Relaxed structures: TiTe2

In TiTe2, a fraction x of the Te atoms was replaced by Se. Every composition used one cell of 9 atoms with 6 of these sites, and the atoms and the lattice relaxed.

TiTe2 (P-3m1), relaxed in LDA (CP2K):
{"group": "P-3m1", "cell": {"a": 3.712, "c": 6.39}, "sites": [["Te", "2d", "1/3", "2/3", 0.7357], ["Ti", "1a", 0, 0, 0]]}

Ti3Te5Se (P31m), relaxed in rVV10 (our DFT code):
{"group": "P31m", "cell": {"a": 6.567, "c": 6.555}, "sites": [["Se", "1a", 0, 0, 0.2301], ["Te", "2b", "1/3", "2/3", 0.2656], ["Te", "3c", 0, 0.6631, 0.739], ["Ti", "3c", 0, 0.3243, 0.0073]]}

Ti3Te5Se (P31m), relaxed in r2SCAN+rVV10 (VASP):
{"group": "P31m", "cell": {"a": 6.502, "c": 6.537}, "sites": [["Se", "1a", 0, 0, 0.2266], ["Te", "2b", "1/3", "2/3", 0.263], ["Te", "3c", 0, 0.6629, 0.7421], ["Ti", "3c", 0, 0.3246, 0.0071]]}

Ti3Te5Se (P31m), relaxed in HSE06+D3(BJ) (our DFT code):
{"group": "P31m", "cell": {"a": 6.319, "c": 6.212}, "sites": [["Se", "1a", 0, 0, 0.242], ["Te", "2b", "1/3", "2/3", 0.276], ["Te", "3c", 0, 0.6641, 0.7288], ["Ti", "3c", 0, 0.3256, 0.0065]]}

TiTeSe (Cm), relaxed in r2SCAN+D3(BJ) (our DFT code):
{"group": "Cm", "cell": {"a": 6.321, "b": 10.955, "c": 6.429, "beta": 91.43}, "sites": [["Se", "2a", 0.324, 0, 0.7724], ["Se", "4b", 0.008, 0.3312, 0.2338], ["Te", "2a", 0.0031, 0, 0.2726], ["Te", "4b", 0.328, 0.3344, 0.7324], ["Ti", "2a", 0.1524, 0.5, 0.007], ["Ti", "4b", 0.1742, 0.1666, 0.0078]]}

TiTeSe (Cm), relaxed in rVV10 (our DFT code):
{"group": "Cm", "cell": {"a": 6.411, "b": 11.111, "c": 6.436, "beta": 91.53}, "sites": [["Se", "2a", 0.3233, 0, 0.7684], ["Se", "4b", 0.0085, 0.3312, 0.2378], ["Te", "2a", 0.0036, 0, 0.2754], ["Te", "4b", 0.3276, 0.3344, 0.7291], ["Ti", "2a", 0.1512, 0.5, 0.0069], ["Ti", "4b", 0.1749, 0.1667, 0.0078]]}

TiTeSe (Cm), relaxed in r2SCAN+rVV10 (VASP):
{"group": "Cm", "cell": {"a": 6.342, "b": 10.993, "c": 6.477, "beta": 91.51}, "sites": [["Se", "2a", 0.3237, 0, 0.774], ["Se", "4b", 0.0083, 0.3312, 0.2323], ["Te", "2a", 0.0035, 0, 0.2712], ["Te", "4b", 0.3276, 0.3344, 0.7338], ["Ti", "2a", 0.1525, 0.5, 0.0072], ["Ti", "4b", 0.1742, 0.1666, 0.0078]]}

TiTeSe (Cm), relaxed in HSE06+D3(BJ) (our DFT code):
{"group": "Cm", "cell": {"a": 6.185, "b": 10.715, "c": 6.119, "beta": 91.2}, "sites": [["Se", "2a", 0.0078, 0, 0.2416], ["Se", "4b", 0.3268, 0.3317, 0.7518], ["Te", "2a", 0.3302, 0, 0.7157], ["Te", "4b", 0.0046, 0.3339, 0.2797], ["Ti", "2a", 0.1798, 0.5, 0.9938], ["Ti", "4b", 0.1597, 0.1668, 0.9929]]}

TiTeSe (Cm), relaxed in LDA (CP2K):
{"group": "Cm", "cell": {"a": 6.196, "b": 10.744, "c": 6.24, "beta": 91.67}, "sites": [["Se", "2a", 0.3224, 0, 0.7644], ["Se", "4b", 0.0092, 0.3311, 0.2422], ["Te", "2a", 0.0047, 0, 0.2802], ["Te", "4b", 0.3267, 0.3343, 0.7246], ["Ti", "2a", 0.1515, 0.5, 0.0068], ["Ti", "4b", 0.1747, 0.1666, 0.0075]]}

Ti3TeSe5 (P31m), relaxed in rVV10 (our DFT code):
{"group": "P31m", "cell": {"a": 6.263, "c": 6.226}, "sites": [["Se", "2b", "1/3", "2/3", 0.7549], ["Se", "3c", 0, 0.3298, 0.25], ["Te", "1a", 0, 0, 0.7167], ["Ti", "3c", 0, 0.6592, 0.0078]]}

Ti3TeSe5 (P31m), relaxed in r2SCAN+rVV10 (VASP):
{"group": "P31m", "cell": {"a": 6.197, "c": 6.262}, "sites": [["Se", "2b", "1/3", "2/3", 0.7606], ["Se", "3c", 0, 0.33, 0.2448], ["Te", "1a", 0, 0, 0.7212], ["Ti", "3c", 0, 0.66, 0.0077]]}

Ti3TeSe5 (P31m), relaxed in HSE06+D3(BJ) (our DFT code):
{"group": "P31m", "cell": {"a": 6.055, "c": 5.966}, "sites": [["Se", "2b", "1/3", "2/3", 0.7474], ["Se", "3c", 0, 0.331, 0.2578], ["Te", "1a", 0, 0, 0.7102], ["Ti", "3c", 0, 0.6606, 0.0072]]}

TiSe2 (P-3m1), relaxed in rVV10 (our DFT code):
{"group": "P-3m1", "cell": {"a": 3.575, "c": 6.072}, "sites": [["Se", "2d", "1/3", "2/3", 0.7443], ["Ti", "1a", 0, 0, 0]]}

TiSe2 (P-3m1), relaxed in r2SCAN+rVV10 (VASP):
{"group": "P-3m1", "cell": {"a": 3.538, "c": 6.098}, "sites": [["Se", "2d", "1/3", "2/3", 0.7494], ["Ti", "1a", 0, 0, 0]]}
